Monoclinic NaRb2N from first principles

NaRb2N was modelled from NaH2N (C2) by replacing H by Rb.

Method
The geometry is from PBEsol (Quantum ESPRESSO, 80 Ry cutoff) under symmetry constraints.

Computing times, on virtual CPUs of a shared Intel Xeon server
Method | k-points | One run
PBEsol (Quantum ESPRESSO) | 6×6×6 | 4.6 min on 2 CPUs
v2-sregTM (VASP) | 6×6×6 | not given
r2SCAN (Quantum ESPRESSO) | 6×6×6 | 7.5 min on 4 CPUs
HSE06 (VASP) | 3×3×4 | not given
One run is the wall time to compute the 4-atom cell from scratch, at fixed geometry with those k-points, plus any analysis of its bands, orbitals and charges, which differs between methods.

An atom moved by 1.5 Å as the cell relaxed, so its bonds may not be those that it was built with. The cell's proportions changed by 89% as it relaxed. The relaxed crystal lies within 0.1 Å of the higher symmetry C2/m. In a test of crystals so near a higher symmetry, about one in twenty had stopped over 1 meV per atom short of its minimum.

Structure
The crystal is monoclinic (C2). Its primitive cell in JSON:
{"lattice_angstrom": [[4.415, -2.7097, 1.2557], [4.415, 2.7097, 1.2557], [-1.3682, 0.0, 4.4955]], "species": ["Rb", "Rb", "N", "Na"], "fractional": [[0.7301, 0.6052, 0.3624], [0.3948, 0.2699, 0.6376], [0.0599, 0.9401, 0.5], [0.0626, 0.9374, 0.0]]}

Stability
At 0 K, PBEsol finds almost no stiffness against one strain, though local-orbital WC in the program SIESTA finds no imaginary vibration at the zone centre. The machine-learned potential MACE-MPA-0 relaxes the crystal into a higher symmetry, or very nearly so. In PBEsol it is unstable against its elements.

Properties
Property | PBEsol
Formation energy (eV/atom) | 0.420
Volume per atom (Å³) | 29.22
Highest TO phonon at Γ (cm⁻¹) | 381

It has no band gap in PBEsol. Local-orbital WC in the program SIESTA disagrees on the formation energy, giving 0.241 eV/atom.